Relaxed structures: BaSrP4O12

Shear strain was applied to BaSrP4O12 between [100] and [010]. The strain is the decrease of the right angle between them, in hundredths of a radian. Indices refer to the conventional cell of the ordered crystal (P2/m). On the hexagonal axes of the simpler crystal in which Sr and Ba aren't told apart, [010] is of the type <10-10> and [100] is of the type <11-20>. Only the atoms relaxed in the strained cells.

BaSrP4O12 (P2/m), +0.75% shear strain between [100] and [010], relaxed in PBEsol (GPAW):
{"group": "P-1", "cell": {"a": 4.585, "b": 5.652, "c": 7.944, "alpha": 90.0, "beta": 89.57, "gamma": 89.87}, "sites": [["Ba", "1a", 0, 0, 0], ["O", "2i", 0.1182, 0.6711, 0.4999], ["O", "2i", 0.1926, 0.6673, 0.8054], ["O", "2i", 0.1935, 0.668, 0.1949], ["O", "2i", 0.3077, 0.3246, 0.3086], ["O", "2i", 0.3082, 0.3243, 0.6912], ["O", "2i", 0.3918, 0.3277, 0.0003], ["P", "2i", 0.0005, 0.4998, 0.6653], ["P", "2i", 0.4995, 0.4999, 0.8321], ["Sr", "1f", 0.5, 0, 0.5]]}

BaSrP4O12 (P2/m), +1.5% shear strain between [100] and [010], relaxed in PBEsol (GPAW):
{"group": "P-1", "cell": {"a": 4.585, "b": 5.652, "c": 7.944, "alpha": 90.0, "beta": 89.14, "gamma": 89.87}, "sites": [["Ba", "1a", 0, 0, 0], ["O", "2i", 0.1182, 0.6711, 0.4997], ["O", "2i", 0.1922, 0.6669, 0.8055], ["O", "2i", 0.1939, 0.6683, 0.1951], ["O", "2i", 0.3075, 0.3248, 0.3084], ["O", "2i", 0.3085, 0.3242, 0.6911], ["O", "2i", 0.3917, 0.3277, 0.0006], ["P", "2i", 0.001, 0.4997, 0.6653], ["P", "2i", 0.499, 0.4997, 0.8321], ["Sr", "1f", 0.5, 0, 0.5]]}

BaSrP4O12 (P2/m), +2.25% shear strain between [100] and [010], relaxed in PBEsol (GPAW):
{"group": "P-1", "cell": {"a": 4.586, "b": 5.652, "c": 7.944, "alpha": 90.0, "beta": 88.71, "gamma": 89.87}, "sites": [["Ba", "1a", 0, 0, 0], ["O", "2i", 0.1183, 0.6711, 0.4996], ["O", "2i", 0.1917, 0.6666, 0.8057], ["O", "2i", 0.1944, 0.6687, 0.1952], ["O", "2i", 0.3072, 0.3249, 0.3083], ["O", "2i", 0.3087, 0.324, 0.6909], ["O", "2i", 0.3916, 0.3277, 0.0009], ["P", "2i", 0.0015, 0.4995, 0.6653], ["P", "2i", 0.4985, 0.4995, 0.8321], ["Sr", "1f", 0.5, 0, 0.5]]}
